Relaxed structures: ZrC

In ZrC, one Zr atom in 16 was replaced by Sc, Nb or Mo. All runs used one cell of 32 atoms, in which the atoms and the lattice relaxed.

ZrC (Fm-3m), relaxed in r2SCAN+SOC:
{"group": "Fm-3m", "cell": {"a": 4.712}, "sites": [["C", "4b", 0, 0, 0.5], ["Zr", "4a", 0, 0, 0]]}

Sc substituting for Zr in ZrC (Fm-3m), 1 in 16, relaxed in r2SCAN:
{"group": "Im-3m", "cell": {"a": 9.417}, "sites": [["C", "8c", 0.25, 0.25, 0.25], ["C", "12d", 0, 0.25, 0.5], ["C", "12e", 0, 0, 0.2515], ["Sc", "2a", 0, 0, 0], ["Zr", "6b", 0, 0, 0.5], ["Zr", "24h", 0, 0.2494, 0.2494]]}

Sc substituting for Zr in ZrC (Fm-3m), 1 in 16, relaxed in PBEsol:
{"group": "Im-3m", "cell": {"a": 9.332}, "sites": [["C", "8c", 0.25, 0.25, 0.25], ["C", "12d", 0, 0.25, 0.5], ["C", "12e", 0, 0, 0.251], ["Sc", "2a", 0, 0, 0], ["Zr", "6b", 0, 0, 0.5], ["Zr", "24h", 0, 0.2495, 0.2495]]}

Sc substituting for Zr in ZrC (Fm-3m), 1 in 16, relaxed in r2SCAN+SOC:
{"group": "Im-3m", "cell": {"a": 9.417}, "sites": [["C", "8c", 0.25, 0.25, 0.25], ["C", "12d", 0, 0.25, 0.5], ["C", "12e", 0, 0, 0.2515], ["Sc", "2a", 0, 0, 0], ["Zr", "6b", 0, 0, 0.5], ["Zr", "24h", 0, 0.2494, 0.2494]]}

Nb substituting for Zr in ZrC (Fm-3m), 1 in 16, relaxed in r2SCAN:
{"group": "Im-3m", "cell": {"a": 9.391}, "sites": [["C", "8c", 0.25, 0.25, 0.25], ["C", "12d", 0, 0.25, 0.5], ["C", "12e", 0, 0, 0.2447], ["Nb", "2a", 0, 0, 0], ["Zr", "6b", 0, 0, 0.5], ["Zr", "24h", 0, 0.2495, 0.2495]]}

Nb substituting for Zr in ZrC (Fm-3m), 1 in 16, relaxed in PBEsol:
{"group": "Im-3m", "cell": {"a": 9.307}, "sites": [["C", "8c", 0.25, 0.25, 0.25], ["C", "12d", 0, 0.25, 0.5], ["C", "12e", 0, 0, 0.245], ["Nb", "2a", 0, 0, 0], ["Zr", "6b", 0, 0, 0.5], ["Zr", "24h", 0, 0.2495, 0.2495]]}

Nb substituting for Zr in ZrC (Fm-3m), 1 in 16, relaxed in r2SCAN+SOC:
{"group": "Im-3m", "cell": {"a": 9.391}, "sites": [["C", "8c", 0.25, 0.25, 0.25], ["C", "12d", 0, 0.25, 0.5], ["C", "12e", 0, 0, 0.2447], ["Nb", "2a", 0, 0, 0], ["Zr", "6b", 0, 0, 0.5], ["Zr", "24h", 0, 0.2495, 0.2495]]}

Mo substituting for Zr in ZrC (Fm-3m), 1 in 16, relaxed in r2SCAN:
{"group": "Im-3m", "cell": {"a": 9.37}, "sites": [["C", "8c", 0.25, 0.25, 0.25], ["C", "12d", 0, 0.25, 0.5], ["C", "12e", 0, 0, 0.2424], ["Mo", "2a", 0, 0, 0], ["Zr", "6b", 0, 0, 0.5], ["Zr", "24h", 0, 0.2492, 0.2492]]}

Mo substituting for Zr in ZrC (Fm-3m), 1 in 16, relaxed in PBEsol:
{"group": "Im-3m", "cell": {"a": 9.288}, "sites": [["C", "8c", 0.25, 0.25, 0.25], ["C", "12d", 0, 0.25, 0.5], ["C", "12e", 0, 0, 0.2425], ["Mo", "2a", 0, 0, 0], ["Zr", "6b", 0, 0, 0.5], ["Zr", "24h", 0, 0.2492, 0.2492]]}

Mo substituting for Zr in ZrC (Fm-3m), 1 in 16, relaxed in r2SCAN+SOC:
{"group": "Im-3m", "cell": {"a": 9.37}, "sites": [["C", "8c", 0.25, 0.25, 0.25], ["C", "12d", 0, 0.25, 0.5], ["C", "12e", 0, 0, 0.2424], ["Mo", "2a", 0, 0, 0], ["Zr", "6b", 0, 0, 0.5], ["Zr", "24h", 0, 0.2492, 0.2492]]}
